Relaxed structures: HgZnSeTe

In HgZnSeTe, every Hg atom was replaced by Be or Cd. Each began in the structure of HgZnSeTe, and the atoms and the lattice relaxed within its symmetry.

HgZnSeTe (R3m), relaxed in LDA (GPAW):
{"group": "R3m", "cell": {"a": 4.23, "c": 21.072}, "sites": [["Hg", "3a", 0, 0, 0.7424], ["Se", "3a", 0, 0, 0.619], ["Te", "3a", 0, 0, 0.133], ["Zn", "3a", 0, 0, 0.2556]]}

BeZnSeTe (R3m), relaxed in LDA (GPAW):
{"group": "R3m", "cell": {"a": 3.931, "c": 19.19}, "sites": [["Be", "3a", 0, 0, 0.7449], ["Se", "3a", 0, 0, 0.6306], ["Te", "3a", 0, 0, 0.1201], ["Zn", "3a", 0, 0, 0.2544]]}

CdZnSeTe (R3m), held on the lattice of HgZnSeTe, relaxed in LDA (GPAW):
{"group": "R3m", "cell": {"a": 4.23, "c": 21.068}, "sites": [["Cd", "3a", 0, 0, 0.743], ["Se", "3a", 0, 0, 0.62], ["Te", "3a", 0, 0, 0.1321], ["Zn", "3a", 0, 0, 0.255]]}
